Relaxed structures: In2PAs

In In2PAs, every In atom was replaced by Al or Ga. Each began in the structure of In2PAs, and the atoms and the lattice relaxed within its symmetry.

Ga2PAs (R3m), held on the lattice of In2PAs, relaxed in PBEsol (VASP):
{"group": "R3m", "cell": {"a": 4.23, "c": 20.742}, "sites": [["As", "3a", 0, 0, 0.8744], ["Ga", "3a", 0, 0, 0.0025], ["Ga", "3a", 0, 0, 0.4975], ["P", "3a", 0, 0, 0.3756]]}
